Relaxed structures: Si4GeC3

Biaxial strain was applied to Si4GeC3 in the (110) plane. Positive strain is tensile. Indices refer to the conventional cell of the ordered crystal (P-43m). The atoms and the rest of the lattice relaxed, so that the only stress is the imposed one.

Si4GeC3 (P-43m), -1% biaxial strain in the (110) plane, relaxed in PBE (GPAW):
{"group": "Cmm2", "cell": {"a": 6.575, "b": 6.675, "c": 4.649}, "sites": [["C", "2b", 0, 0.5, 0.4991], ["C", "4c", 0.25, 0.25, 0.9997], ["Ge", "2a", 0, 0, 0.4974], ["Si", "4d", 0.2265, 0.5, 0.7747], ["Si", "4e", 0, 0.2739, 0.2273]]}

Si4GeC3 (P-43m), -2% biaxial strain in the (110) plane, relaxed in PBE (GPAW):
{"group": "Cmm2", "cell": {"a": 6.509, "b": 6.709, "c": 4.602}, "sites": [["C", "2b", 0, 0.5, 0.4984], ["C", "4c", 0.25, 0.25, 0.9993], ["Ge", "2a", 0, 0, 0.4946], ["Si", "4d", 0.2266, 0.5, 0.7762], ["Si", "4e", 0, 0.2744, 0.2281]]}

Si4GeC3 (P-43m), -3% biaxial strain in the (110) plane, relaxed in PBE (GPAW):
{"group": "Cmm2", "cell": {"a": 6.442, "b": 6.746, "c": 4.555}, "sites": [["C", "2b", 0, 0.5, 0.4976], ["C", "4c", 0.25, 0.25, 0.9987], ["Ge", "2a", 0, 0, 0.4916], ["Si", "4d", 0.2266, 0.5, 0.7779], ["Si", "4e", 0, 0.275, 0.2288]]}

Si4GeC3 (P-43m), -3% biaxial strain in the (110) plane, other dimensions held, relaxed in PBE (GPAW):
{"group": "Cmm2", "cell": {"a": 6.442, "b": 6.642, "c": 4.555}, "sites": [["C", "2b", 0, 0.5, 0.4984], ["C", "4c", 0.25, 0.25, 0.9989], ["Ge", "2a", 0, 0, 0.4942], ["Si", "4d", 0.2261, 0.5, 0.7771], ["Si", "4e", 0, 0.2751, 0.2277]]}
